Relaxed structures: TiMoN

The amount of Bi in TiMoN was varied, by putting it in place of one Mo atom in cells of 30 and 12 atoms. In each cell the atoms and the lattice relaxed.

Bi substituting for Mo in TiMoN (I41md), 10% Bi, relaxed in PBEsol (VASP):
30
Lattice="-6.4475 2.0634 4.1781 -2.1533 -6.2032 4.1781 2.1533 6.2032 4.1781" pbc="T T T"
N 0.001 2.067 1.996
Ti -2.152 -4.136 4.147
Mo -4.216 -2.063 4.145
N -2.078 -2.056 4.105
Mo -4.382 2.057 4.145
N -2.363 2.058 4.122
Ti -2.202 0.012 4.249
Ti -2.181 4.118 4.232
Bi 0.001 2.067 4.685
Mo -2.18 -2.134 6.11
Mo -6.418 2.129 6.11
Mo -6.22 -2.058 6.231
Mo -2.378 2.053 6.231
Mo -2.146 6.201 6.204
Ti -4.293 -4.189 6.29
N -6.422 0.033 6.271
Ti -4.299 -0.003 6.336
N -2.176 -0.038 6.271
N -2.145 4.124 6.272
Ti -4.305 4.184 6.29
Ti 0.018 4.285 6.318
Mo -6.417 0.03 8.322
N -4.299 -0.003 8.334
Mo -2.181 -0.036 8.322
N -0.073 -0.012 8.283
N -4.082 4.14 8.3
Ti -4.264 2.08 8.41
Ti -4.243 6.186 8.427
N -4.3 2.074 10.45
Ti -6.463 1.913 10.496

Bi substituting for Mo in TiMoN (I41md), 25% Bi, relaxed in PBEsol (VASP):
12
Lattice="-2.2654 2.0118 4.2655 2.2654 -2.0118 4.2655 4.6186 4.1152 0" pbc="T T T"
Mo 4.462 4.199 1.959
N 4.597 2.08 2.136
Ti 2.447 2.219 2.218
N 2.533 2.06 4.174
Mo 4.597 2.08 4.23
N 6.66 2.101 4.174
Ti 2.287 0.023 4.262
Ti 2.331 4.092 4.355
Bi 0.022 2.035 4.705
Mo 2.466 1.974 6.225
N 2.287 0.023 6.266
Ti 4.481 3.954 6.484

Bi substituting for Mo in TiMoN (I41md), 25% Bi, relaxed in r2SCAN (VASP):
12
Lattice="-2.3046 1.9996 4.2963 2.3046 -1.9996 4.2963 4.7621 4.1616 0" pbc="T T T"
Mo 4.567 4.257 1.945
Ti 2.545 2.33 2.219
N 2.637 2.081 4.175
N 6.811 2.162 4.175
Ti 2.343 0.041 4.288
Mo 4.724 2.121 4.281
Ti 2.419 4.121 4.389
Bi 0.038 2.04 4.862
Mo 2.576 1.985 6.241
N 2.343 0.041 6.318
N 2.419 4.121 6.443
Ti 4.598 3.913 6.515
